WSO6 (P4212)

WSO6 was built from WMoO6 (P4212; itself made from WO3 by substitution) by replacing Mo by S.

Method
We optimised the atoms and lattice with plane-wave PBEsol in VASP, keeping the symmetry. For comparison we relaxed it with the machine-learned potential PET-MAD-S 1.6.

Computing times, on virtual CPUs of a shared server
Method | k-points | One run
PBEsol (VASP) | 6×6×4 | 2.6 min on 4 CPUs
PET-MAD-S 1.6 | n/a | under 1 s on 1 CPU
One run is the wall time to compute the 16-atom cell from scratch, at fixed geometry with those k-points, plus any analysis of its bands, orbitals and charges, which differs between methods.

The cell's proportions changed by 29% as it relaxed. A machine-learned potential finds that this structure, once disturbed, distorts and gains at least 433 meV per atom. Spin-orbit coupling is left out of the properties listed below, though the crystal holds W. The formation energy's elemental references include the S8 molecule.

Structure
The crystal is tetragonal, P4212 (No. 90), with a = 4.795 Å, c = 9.437 Å. Its sites are O 4f (0.326, 0.326, 1/2), 4e (0.194, 0.194, 0), 2c (1/2, 0, 0.198), 2c (0, 1/2, 0.255); S 2c (1/2, 0, 0.047); W 2c (0, 1/2, 0.437). W has 5 O at 1.72 to 1.87 Å; S has 5 O at 1.43 to 1.79 Å.

Properties
Property | PBEsol | PET-MAD-S 1.6
Band gap (eV) | 0.56 | n/a
Formation energy (eV/atom) | −1.235 | n/a
Volume per atom (Å³) | 13.56 | 13.52
Harmonic-mean electron mass (m_e) | 1.017 | n/a
Harmonic-mean hole mass (m_e) | 0.72 | n/a

In PBEsol the gap is direct; the valence edge is mainly O p; the conduction edge is mainly O p.

Stability
At 0 K, PET-MAD-S 1.6 finds it unstable, with imaginary vibration at the zone centre (down to 582i cm⁻¹).